Relaxed structures: Ti2Pt3Cu3

In Ti2Pt3Cu3, one Pt atom in 12 was replaced by Zn or Pd. All runs used one cell of 32 atoms, in which the atoms and the lattice relaxed.

Ti2Pt3Cu3 (R32), relaxed in PBEsol:
{"group": "R32", "cell": {"a": 6.999, "c": 7.943}, "sites": [["Cu", "9e", 0, 0.2747, 0.5], ["Pt", "9d", 0, 0.7147, 0], ["Ti", "6c", 0, 0, 0.2424]]}

Zn substituting for Pt in Ti2Pt3Cu3 (R32), 1 in 12, relaxed in r2SCAN:
32
Lattice="0 -0.0452 -8.0824 0 8.0351 2.741 6.9896 -3.9949 2.6707" pbc="T T T"
Pt 4.357 0.445 -5.379
Zn 1.817 1.975 -5.377
Pt 1.009 6.232 -5.348
Ti 3.517 -1.968 -4.748
Cu 6.099 -1.481 -4.086
Cu 1.774 0.034 -4.076
Cu 6.097 1.474 -4.007
Cu 2.489 4.288 -3.987
Ti 6.93 -3.976 -3.522
Ti 3.561 1.95 -3.233
Pt 4.41 -0.449 -2.671
Pt 1.006 2.307 -2.741
Pt 5.011 3.997 -2.679
Pt 1.009 5.753 -2.664
Ti 6.93 -0.064 -1.89
Cu 6.099 -2.559 -1.326
Cu 2.475 0.282 -1.326
Cu 5.52 1.997 -1.335
Cu 2.475 3.713 -1.344
Pt 5.011 -0.003 0.009
Pt 4.41 4.444 0
Pt 1.585 6.015 0.035
Pt 1.006 1.688 0.07
Ti 3.561 2.045 0.562
Cu 5.51 -1.997 1.335
Cu 2.489 -0.293 1.317
Cu 6.097 2.521 1.337
Cu 1.774 3.961 1.405
Ti 6.956 0.064 1.93
Ti 3.517 5.963 2.077
Pt 4.357 3.55 2.708
Ti 6.956 3.976 3.482

Zn substituting for Pt in Ti2Pt3Cu3 (R32), 1 in 12, relaxed in PBEsol:
32
Lattice="0 -0.0218 -7.9859 0 7.9846 2.6852 6.9927 -3.9814 2.6503" pbc="T T T"
Pt 4.372 0.446 -5.316
Zn 1.832 1.98 -5.318
Pt 0.994 6.24 -5.304
Ti 3.504 -1.96 -4.702
Cu 6.04 -1.544 -4.052
Cu 1.846 0.046 -4.015
Cu 6.065 1.552 -3.966
Cu 2.49 4.276 -3.963
Ti 6.944 -3.951 -3.41
Ti 3.56 1.962 -3.184
Pt 0.997 2.318 -2.724
Pt 5.046 3.983 -2.656
Pt 4.415 -0.431 -2.641
Pt 0.994 5.704 -2.647
Ti 6.944 -0.052 -1.926
Cu 6.04 -2.459 -1.283
Cu 2.471 0.286 -1.323
Cu 5.535 1.991 -1.325
Cu 2.471 3.696 -1.327
Pt 5.046 -0.001 0.006
Pt 4.415 4.413 -0.01
Pt 1.584 5.983 0.017
Pt 0.997 1.663 0.074
Ti 3.56 2.019 0.534
Cu 5.499 -1.991 1.325
Cu 2.49 -0.294 1.313
Cu 6.065 2.429 1.316
Cu 1.846 3.936 1.365
Ti 6.964 0.04 1.95
Ti 3.504 5.942 2.051
Pt 4.372 3.535 2.666
Ti 6.964 3.964 3.385

Pd substituting for Pt in Ti2Pt3Cu3 (R32), 1 in 12, relaxed in r2SCAN:
32
Lattice="0 -0.0106 -8.0172 0 8.1081 2.6831 7.0217 -4.0488 2.667" pbc="T T T"
Pt 4.495 0.297 -5.341
Pd 1.534 2.019 -5.342
Ti 3.515 -2.019 -4.595
Cu 6.085 -1.639 -4.002
Cu 1.907 0.006 -4.002
Cu 6.065 1.649 -4.004
Cu 2.541 4.403 -3.998
Ti 7.018 -4.05 -3.441
Ti 3.515 2.024 -3.383
Pt 4.522 -0.286 -2.667
Pt 1.005 2.325 -2.676
Pt 5.001 4.05 -2.669
Pt 1.014 5.806 -2.664
Ti 7.018 -0.009 -1.909
Cu 6.085 -2.42 -1.348
Cu 2.54 0.348 -1.343
Cu 5.46 2.024 -1.334
Cu 2.54 3.701 -1.324
Pt 5.001 -0.001 0.002
Pt 1.005 1.723 0.009
Pt 4.522 4.335 0
Pt 1.486 6.078 0.008
Ti 3.515 2.025 0.716
Cu 5.435 -2.024 1.334
Cu 2.541 -0.355 1.331
Cu 6.065 2.4 1.337
Cu 1.907 4.043 1.335
Ti 7.015 0.001 1.931
Ti 3.515 6.068 1.928
Pt 4.495 3.752 2.674
Pt 1.014 6.351 2.68
Ti 7.015 4.059 3.419

Pd substituting for Pt in Ti2Pt3Cu3 (R32), 1 in 12, relaxed in PBEsol:
32
Lattice="0 -0.0085 -7.9547 0 8.0655 2.6602 6.9868 -4.0285 2.6472" pbc="T T T"
Ti 0 0.001 -6.023
Pt 4.462 0.319 -5.3
Pd 1.552 2.01 -5.301
Ti 3.496 -2.008 -4.592
Ti 0 4.019 -4.579
Cu 6.042 -1.648 -3.973
Cu 1.912 0.006 -3.972
Cu 6.028 1.654 -3.973
Cu 2.527 4.377 -3.969
Ti 3.495 2.015 -3.327
Pt 0.987 2.334 -2.656
Pt 4.487 -0.305 -2.648
Pt 5.004 4.029 -2.649
Pt 0.994 5.752 -2.645
Cu 6.042 -2.389 -1.334
Cu 2.522 0.337 -1.332
Cu 5.443 2.014 -1.324
Cu 2.522 3.691 -1.316
Pt 5.004 -0.001 0.001
Pt 0.987 1.695 0.009
Pt 4.487 4.333 0.001
Pt 1.503 6.047 0.006
Ti 6.981 -4.028 0.699
Ti 3.495 2.013 0.68
Cu 5.414 -2.014 1.324
Cu 2.527 -0.348 1.322
Cu 6.028 2.375 1.325
Cu 1.912 4.022 1.324
Ti 6.981 -0.001 1.949
Ti 3.496 6.037 1.945
Pt 4.462 3.709 2.652
Pt 0.994 6.342 2.658
